Relaxed structures: CsCu2Br3

One point defect at a time was put into CsCu2Br3: Cu-on-Br antisite (4-fold site); Cs vacancy. The perfect cell has 24 atoms. Its lattice was held, and the atoms relaxed.

A neutral Cu-on-Br antisite (4-fold site) in CsCu2Br3 (Cmcm), 24-atom cell, relaxed in PBE:
{"group": "Imm2", "cell": {"a": 10.659, "b": 10.663, "c": 13.725}, "sites": [["Br", "2b", 0, 0.5, 0.529], ["Br", "4c", 0.2336, 0.5, 0.7359], ["Br", "4d", 0, 0.2093, 0.7456], ["Br", "4d", 0, 0.2657, 0.2341], ["Br", "8e", 0.242, 0.2644, 0.0085], ["Cs", "2a", 0, 0, 0.4238], ["Cs", "2b", 0, 0.5, 0.9424], ["Cs", "4c", 0.2345, 0.5, 0.3194], ["Cu", "2a", 0, 0, 0.0053], ["Cu", "8e", 0.1188, 0.1216, 0.1206], ["Cu", "8e", 0.1225, 0.3301, 0.6282]]}

A neutral Cs vacancy in CsCu2Br3 (Cmcm), 24-atom cell, spin-polarized, relaxed in PBE:
{"group": "Imm2", "cell": {"a": 10.659, "b": 10.663, "c": 13.725}, "sites": [["Br", "2a", 0, 0, 0.0218], ["Br", "2b", 0, 0.5, 0.5268], ["Br", "4c", 0.239, 0, 0.2251], ["Br", "4d", 0, 0.2385, 0.7542], ["Br", "4d", 0, 0.2961, 0.2272], ["Br", "8e", 0.2413, 0.2249, 0.5058], ["Cs", "2b", 0, 0.5, 0.9514], ["Cs", "4c", 0.2469, 0, 0.8213], ["Cu", "8e", 0.1268, 0.3399, 0.6293], ["Cu", "8e", 0.1271, 0.1656, 0.121]]}
